Relaxed structures: La2Ru2Ga2C

The outermost plane of Ga on both faces of a (100) film of La2Ru2Ga2C was replaced by Al, Si or In. The film has 21 atoms in its cell. They relaxed, at the in-plane lattice that an earlier step gave it.

A (100) film of La2Ru2Ga2C, about 13 Å thick (on the ordered crystal's own axes), relaxed in PBEsol:
21
Lattice="4.2524 0 0 0 7.3537 0 0 0 24.9333" pbc="T T F"
Ru 2.126 2.847 6.722
Ga 2.126 0.395 6.874
La 0 5.284 7.649
C 2.126 3.685 8.326
La 0 1.994 8.652
Ga 2.126 6.989 9.516
Ru 2.126 4.546 9.946
Ru 0 6.613 10.779
Ga 0 4.123 11.145
La 2.126 1.754 11.934
C 0 0.064 12.467
La 2.126 5.729 13
Ga 0 3.36 13.788
Ru 0 0.869 14.154
Ru 2.126 2.936 14.988
Ga 2.126 0.493 15.417
La 0 5.489 16.282
C 2.126 3.797 16.608
La 0 2.199 17.285
Ga 2.126 7.088 18.059
Ru 2.126 4.635 18.212

A (100) film of La2Ru2Ga2C, about 13 Å thick (on the ordered crystal's own axes), relaxed in r2SCAN:
21
Lattice="4.2524 0 0 0 7.3537 0 0 0 24.9333" pbc="T T F"
Ru 2.126 2.898 6.59
Ga 2.126 0.437 6.72
La 0 5.339 7.503
C 2.126 3.712 8.211
La 0 2.004 8.549
Ga 2.126 6.99 9.474
Ru 2.126 4.538 9.851
Ru 0 6.656 10.754
Ga 0 4.154 11.055
La 2.126 1.779 11.937
C 0 0.064 12.467
La 2.126 5.703 12.996
Ga 0 3.328 13.878
Ru 0 0.826 14.179
Ru 2.126 2.945 15.082
Ga 2.126 0.492 15.459
La 0 5.478 16.384
C 2.126 3.771 16.722
La 0 2.143 17.43
Ga 2.126 7.045 18.213
Ru 2.126 4.585 18.343

A (100) film of La2Ru2Ga2C, about 13 Å thick (on the ordered crystal's own axes), with Al for the outermost Ga, relaxed in PBEsol:
21
Lattice="4.2524 0 0 0 7.3537 0 0 0 24.4923" pbc="T T F"
Ru 2.126 2.894 6.495
Al 2.126 0.436 6.606
La 0 5.264 7.429
C 2.126 3.689 8.122
La 0 2.002 8.45
Ga 2.126 6.997 9.273
Ru 2.126 4.556 9.735
Ru 0 6.616 10.556
Ga 0 4.128 10.934
La 2.126 1.75 11.706
C 0 0.064 12.246
La 2.126 5.733 12.786
Ga 0 3.354 13.558
Ru 0 0.867 13.936
Ru 2.126 2.926 14.757
Ga 2.126 0.486 15.22
La 0 5.481 16.042
C 2.126 3.794 16.371
La 0 2.219 17.063
Al 2.126 7.047 17.886
Ru 2.126 4.588 17.997

A (100) film of La2Ru2Ga2C, about 13 Å thick (on the ordered crystal's own axes), with Al for the outermost Ga, relaxed in r2SCAN:
21
Lattice="4.2524 0 0 0 7.3537 0 0 0 24.4923" pbc="T T F"
Al 2.126 0.485 6.443
Ru 2.126 2.948 6.367
La 0 5.321 7.29
C 2.126 3.716 8.012
La 0 2.012 8.347
Ga 2.126 6.997 9.229
Ru 2.126 4.547 9.646
Ru 0 6.658 10.532
Ga 0 4.159 10.852
La 2.126 1.774 11.71
C 0 0.064 12.246
La 2.126 5.709 12.782
Ga 0 3.324 13.64
Ru 0 0.825 13.96
Ru 2.126 2.936 14.846
Ga 2.126 0.486 15.263
La 0 5.47 16.145
C 2.126 3.766 16.48
La 0 2.161 17.202
Al 2.126 6.998 18.05
Ru 2.126 4.535 18.125

A (100) film of La2Ru2Ga2C, about 13 Å thick (on the ordered crystal's own axes), with Si for the outermost Ga, relaxed in PBEsol:
21
Lattice="4.2524 0 0 0 7.3537 0 0 0 24.4923" pbc="T T F"
Ru 2.126 2.647 6.549
Si 2.126 0.309 6.845
La 0 5.329 7.423
C 2.126 3.652 8.076
La 0 1.956 8.446
Ga 2.126 6.973 9.308
Ru 2.126 4.523 9.7
Ru 0 6.606 10.569
Ga 0 4.106 10.896
La 2.126 1.761 11.736
C 0 0.064 12.246
La 2.126 5.722 12.756
Ga 0 3.376 13.596
Ru 0 0.877 13.923
Ru 2.126 2.959 14.793
Ga 2.126 0.51 15.184
La 0 5.526 16.047
C 2.126 3.83 16.416
La 0 2.154 17.069
Si 2.126 7.173 17.648
Ru 2.126 4.835 17.943

A (100) film of La2Ru2Ga2C, about 13 Å thick (on the ordered crystal's own axes), with Si for the outermost Ga, relaxed in r2SCAN:
21
Lattice="4.2524 0 0 0 7.3537 0 0 0 24.4923" pbc="T T F"
Ru 2.126 2.704 6.438
Si 2.126 0.347 6.722
La 0 5.393 7.243
C 2.126 3.701 7.975
La 0 1.985 8.346
Ga 2.126 6.983 9.243
Ru 2.126 4.536 9.617
Ru 0 6.657 10.54
Ga 0 4.146 10.807
La 2.126 1.788 11.723
C 0 0.064 12.246
La 2.126 5.694 12.769
Ga 0 3.336 13.685
Ru 0 0.826 13.952
Ru 2.126 2.946 14.875
Ga 2.126 0.499 15.249
La 0 5.498 16.146
C 2.126 3.782 16.517
La 0 2.089 17.249
Si 2.126 7.136 17.77
Ru 2.126 4.779 18.054

A (100) film of La2Ru2Ga2C, about 13 Å thick (on the ordered crystal's own axes), with In for the outermost Ga, relaxed in PBEsol:
21
Lattice="4.2524 0 0 0 7.3537 0 0 0 24.4923" pbc="T T F"
In 2.126 0.379 6.313
Ru 2.126 3.052 6.473
La 0 5.256 7.386
C 2.126 3.714 8.147
La 0 2.004 8.388
Ga 2.126 6.994 9.278
Ru 2.126 4.559 9.764
Ru 0 6.619 10.556
Ga 0 4.124 10.938
La 2.126 1.75 11.695
C 0 0.064 12.246
La 2.126 5.733 12.797
Ga 0 3.358 13.555
Ru 0 0.864 13.937
Ru 2.126 2.924 14.729
Ga 2.126 0.489 15.214
La 0 5.479 16.104
C 2.126 3.769 16.345
La 0 2.227 17.106
Ru 2.126 4.431 18.019
In 2.126 7.103 18.179

A (100) film of La2Ru2Ga2C, about 13 Å thick (on the ordered crystal's own axes), with In for the outermost Ga, relaxed in r2SCAN:
21
Lattice="4.2524 0 0 0 7.3537 0 0 0 24.4923" pbc="T T F"
In 2.126 0.456 6.096
Ru 2.126 3.139 6.333
La 0 5.337 7.23
C 2.126 3.761 8.027
La 0 2.025 8.266
Ga 2.126 6.999 9.244
Ru 2.126 4.551 9.672
Ru 0 6.662 10.532
Ga 0 4.155 10.85
La 2.126 1.777 11.693
C 0 0.064 12.246
La 2.126 5.706 12.799
Ga 0 3.327 13.642
Ru 0 0.82 13.96
Ru 2.126 2.932 14.821
Ga 2.126 0.484 15.248
La 0 5.458 16.227
C 2.126 3.722 16.465
La 0 2.146 17.263
Ru 2.126 4.343 18.159
In 2.126 7.026 18.396
